Crystal record: ZrV2Cu9 (R-3m)

The starting structure is that of ZrTi2Ni9 (R-3m), with Ti replaced by V, and Ni replaced by Cu.

VASP relaxed the atoms and the lattice in PBE, with PBE PAW potentials (V_pv, Cu, Zr_sv), a 520 eV cutoff, Gaussian smearing of 0.1 eV and 6×6×6 k-points along the computed cell's own vectors. The spins are collinear and spin–orbit coupling is left out, so no moment has an orbital part. An atom's moment is the part within a sphere round it, so the atoms' moments needn't add up to the cell's. In a test, such moments on V to Ni lay typically 0.2 to 0.4 μB from measured ordered moments. In a test, a search of spin orders like the one below ended with antiparallel spins for three in four known antiferromagnets, and with parallel ones for seven in eight ferromagnets.

Computing times, on virtual CPUs of a shared server
Method | k-points | Work | Runs | Total CPU time
PBE (VASP) | 6×6×6 | 1 cell of 12 atoms, relaxed | 5 | 4.6 h
A total includes any relaxation, mostly from another method's geometry, and further runs for band edges, spin states, other properties or references, whose cells and meshes can differ.

The PBE formation energy is against the pure elements, each relaxed by the same method, and has no fitted corrections. In a test on known compounds, such values lay typically 0.05 eV per atom from measured enthalpies, and over 0.18 in one case of ten.

The crystal is trigonal, R-3m (No. 166, hexagonal axes), with a = 5.406 Å, c = 19.377 Å. These and the sites are of the conventional cell, and the computed one has 12 atoms.

Element | Site | Position | Spin moment in PBE (μB)
V | 6c | 0, 0, 0.2202 | 2.19
Cu | 9e | 0, 1/2, 0 | 0.08
Cu | 18h | 0.1736, 0.3472, 0.1118 | 0.10
Zr | 3a | 0, 0, 0 | −0.10

Net spin moment of the 12-atom cell: PBE gives 5.88 μB
Formation energy: PBE gives 0.126 eV/atom
Volume: PBE gives 13.62 Å³ per atom

In PBE the state given has parallel spins, and no gap or one of under 0.1 eV. Its spins started with sizes of 2.5 μB on V. The crystal was first relaxed from a start with parallel spins, and two other patterns of signs were then tried at that geometry. The first state is the one given. The nearest other had antiparallel spins that cancel, and lay 64 meV per atom of V above it. An order that wasn't tried may lie lower. The relaxation kept the symmetry of the atoms and their starting spins. Any distortions of under 0.02 Å were then averaged out.

As the formation energy is positive, the crystal is unstable against its elements in this method.